Relaxed structures: YAsO4

In YAsO4, a fraction x of the As atoms was replaced by P. Every composition used one cell of 12 atoms with 2 of these sites, and the atoms and the lattice relaxed.

YAsO4 (I41/amd), relaxed in PBE (VASP):
{"group": "I4_1/amd", "origin": 2, "cell": {"a": 7.15, "c": 6.36}, "sites": [["As", "4a", 0, 0.25, 0.875], ["O", "16h", 0, 0.0686, 0.6975], ["Y", "4b", 0, 0.25, 0.375]]}

Y2AsPO8 (I-4m2), relaxed in PBE (VASP):
{"group": "I-4m2", "cell": {"a": 7.069, "c": 6.205}, "sites": [["As", "2b", 0, 0, 0.5], ["O", "8i", 0, 0.1832, 0.3194], ["O", "8i", 0, 0.3278, 0.9075], ["P", "2d", 0, 0.5, 0.75], ["Y", "2a", 0, 0, 0], ["Y", "2c", 0, 0.5, 0.25]]}

Y2AsPO8 (I-4m2), relaxed in r2SCAN (VASP):
{"group": "I-4m2", "cell": {"a": 6.992, "c": 6.17}, "sites": [["As", "2b", 0, 0, 0.5], ["O", "8i", 0, 0.1834, 0.322], ["O", "8i", 0, 0.3273, 0.9061], ["P", "2d", 0, 0.5, 0.75], ["Y", "2a", 0, 0, 0], ["Y", "2c", 0, 0.5, 0.25]]}

YPO4 (I41/amd), relaxed in PBE (VASP):
{"group": "I4_1/amd", "origin": 2, "cell": {"a": 6.965, "c": 6.057}, "sites": [["O", "16h", 0, 0.0757, 0.7146], ["P", "4a", 0, 0.25, 0.875], ["Y", "4b", 0, 0.25, 0.375]]}
